Relaxed structures: BaCaNb2O6

Biaxial strain was applied to BaCaNb2O6 in the (001) plane. Positive strain is tensile. The atoms and the rest of the lattice relaxed, so that the only stress is the imposed one.

BaCaNb2O6 (P4/mmm), unstable to distortion according to a learned potential, relaxed in revPBE (SIESTA):
{"group": "P4/mmm", "cell": {"a": 4.098, "c": 8.19}, "sites": [["Ba", "1d", 0.5, 0.5, 0.5], ["Ca", "1c", 0.5, 0.5, 0], ["Nb", "2g", 0, 0, 0.2434], ["O", "1a", 0, 0, 0], ["O", "1b", 0, 0, 0.5], ["O", "4i", 0, 0.5, 0.2389]]}

BaCaNb2O6 (P4/mmm), -1.5% biaxial strain in the (001) plane, relaxed in PBEsol (VASP):
{"group": "P4/mmm", "cell": {"a": 3.967, "c": 8.123}, "sites": [["Ba", "1d", 0.5, 0.5, 0.5], ["Ca", "1c", 0.5, 0.5, 0], ["Nb", "2g", 0, 0, 0.2442], ["O", "1a", 0, 0, 0], ["O", "1b", 0, 0, 0.5], ["O", "4i", 0, 0.5, 0.2399]]}

BaCaNb2O6 (P4/mmm), -1.5% biaxial strain in the (001) plane, relaxed in revPBE (SIESTA):
{"group": "P4/mmm", "cell": {"a": 4.037, "c": 8.275}, "sites": [["Ba", "1d", 0.5, 0.5, 0.5], ["Ca", "1c", 0.5, 0.5, 0], ["Nb", "2g", 0, 0, 0.2428], ["O", "1a", 0, 0, 0], ["O", "1b", 0, 0, 0.5], ["O", "4i", 0, 0.5, 0.2389]]}

BaCaNb2O6 (P4/mmm), -3% biaxial strain in the (001) plane, relaxed in revPBE (SIESTA):
{"group": "P4/mmm", "cell": {"a": 3.975, "c": 8.359}, "sites": [["Ba", "1d", 0.5, 0.5, 0.5], ["Ca", "1c", 0.5, 0.5, 0], ["Nb", "2g", 0, 0, 0.2425], ["O", "1a", 0, 0, 0], ["O", "1b", 0, 0, 0.5], ["O", "4i", 0, 0.5, 0.239]]}

BaCaNb2O6 (P4/mmm), -4.5% biaxial strain in the (001) plane, relaxed in PBEsol (VASP):
{"group": "P4/mmm", "cell": {"a": 3.846, "c": 8.263}, "sites": [["Ba", "1d", 0.5, 0.5, 0.5], ["Ca", "1c", 0.5, 0.5, 0], ["Nb", "2g", 0, 0, 0.2439], ["O", "1a", 0, 0, 0], ["O", "1b", 0, 0, 0.5], ["O", "4i", 0, 0.5, 0.2398]]}

BaCaNb2O6 (P4/mmm), -4.5% biaxial strain in the (001) plane, relaxed in revPBE (SIESTA):
{"group": "P4/mmm", "cell": {"a": 3.914, "c": 8.436}, "sites": [["Ba", "1d", 0.5, 0.5, 0.5], ["Ca", "1c", 0.5, 0.5, 0], ["Nb", "2g", 0, 0, 0.2422], ["O", "1a", 0, 0, 0], ["O", "1b", 0, 0, 0.5], ["O", "4i", 0, 0.5, 0.2389]]}

BaCaNb2O6 (P4/mmm), -4.5% biaxial strain in the (001) plane, other dimensions held, relaxed in PBEsol (VASP):
{"group": "P4/mmm", "cell": {"a": 3.846, "c": 8.044}, "sites": [["Ba", "1d", 0.5, 0.5, 0.5], ["Ca", "1c", 0.5, 0.5, 0], ["Nb", "2g", 0, 0, 0.2448], ["O", "1a", 0, 0, 0], ["O", "1b", 0, 0, 0.5], ["O", "4i", 0, 0.5, 0.2395]]}

BaCaNb2O6 (P4/mmm), -4.5% biaxial strain in the (001) plane, other dimensions held, relaxed in revPBE (SIESTA):
{"group": "P4/mmm", "cell": {"a": 3.914, "c": 8.191}, "sites": [["Ba", "1d", 0.5, 0.5, 0.5], ["Ca", "1c", 0.5, 0.5, 0], ["Nb", "2g", 0, 0, 0.2436], ["O", "1a", 0, 0, 0], ["O", "1b", 0, 0, 0.5], ["O", "4i", 0, 0.5, 0.239]]}
